Relaxed structures: WAlN2

Films of WAlN2 with (11-20) faces were cut to different thicknesses. Each has the bulk's composition, and bare surfaces. Indices refer to the conventional cell of the ordered crystal (P3m1). The in-plane lattice was held at the bulk's, and all atoms relaxed.

The (11-20) surface of WAlN2 (P3m1), 4.5 Å film, relaxed in PBEsol (VASP):
12
Lattice="5.7704 0 0 0 5.1475 0 0 0 15.9714" pbc="T T F"
N 5.555 0.896 6.405
N 2.852 4.313 6.374
Al 3.743 0.747 6.577
W 0.975 4.452 6.78
W 0.82 1.556 7.986
N 2.942 1.702 7.986
N 5.424 3.358 7.986
Al 3.513 3.453 7.986
W 0.975 4.452 9.191
Al 3.743 0.747 9.394
N 5.555 0.896 9.566
N 2.852 4.313 9.597

The (11-20) surface of WAlN2 (P3m1), 5.9 Å film, relaxed in PBEsol (VASP):
16
Lattice="5.7704 0 0 0 5.1475 0 0 0 17.457" pbc="T T F"
N 5.615 0.842 6.42
N 2.815 4.359 6.431
Al 3.818 0.715 6.602
W 0.956 4.454 6.841
N 2.979 1.69 7.883
Al 3.499 3.439 7.939
W 0.884 1.694 8.027
N 5.4 3.397 7.972
W 0.884 4.268 9.431
N 5.4 0.823 9.485
Al 3.499 0.866 9.518
N 2.979 4.264 9.574
W 0.956 1.88 10.616
Al 3.818 3.289 10.855
N 2.815 1.785 11.026
N 5.615 3.416 11.037

The (11-20) surface of WAlN2 (P3m1), 7.4 Å film, relaxed in PBEsol (VASP):
20
Lattice="5.7704 0 0 0 5.1475 0 0 0 18.9427" pbc="T T F"
N 5.605 0.869 6.443
N 2.813 4.36 6.403
Al 3.798 0.728 6.573
W 0.952 4.474 6.808
N 2.968 1.711 7.861
Al 3.561 3.44 7.906
N 5.465 3.376 7.917
W 0.874 1.653 8.057
Al 3.484 0.884 9.471
N 5.412 0.878 9.471
W 0.912 4.247 9.471
N 3.035 4.249 9.471
W 0.874 1.653 10.885
Al 3.561 3.44 11.037
N 5.465 3.376 11.026
N 2.968 1.711 11.082
W 0.952 4.474 12.134
Al 3.798 0.728 12.37
N 5.605 0.869 12.5
N 2.813 4.36 12.54

The (11-20) surface of WAlN2 (P3m1), 8.9 Å film, relaxed in PBEsol (VASP):
24
Lattice="5.7704 0 0 0 5.1475 0 0 0 20.4284" pbc="T T F"
N 2.795 4.358 6.372
N 5.587 0.885 6.452
Al 3.776 0.73 6.551
W 0.941 4.496 6.817
N 2.956 1.698 7.856
Al 3.54 3.428 7.867
N 5.459 3.363 7.872
W 0.837 1.661 8.074
Al 3.574 0.878 9.449
N 3.039 4.266 9.436
N 5.484 0.875 9.502
W 0.962 4.245 9.458
N 5.484 3.449 10.926
W 0.962 1.671 10.97
N 3.039 1.693 10.993
Al 3.574 3.452 10.979
W 0.837 4.235 12.355
N 5.459 0.789 12.556
Al 3.54 0.854 12.561
N 2.956 4.272 12.573
W 0.941 1.922 13.611
Al 3.776 3.304 13.877
N 5.587 3.459 13.976
N 2.795 1.785 14.057
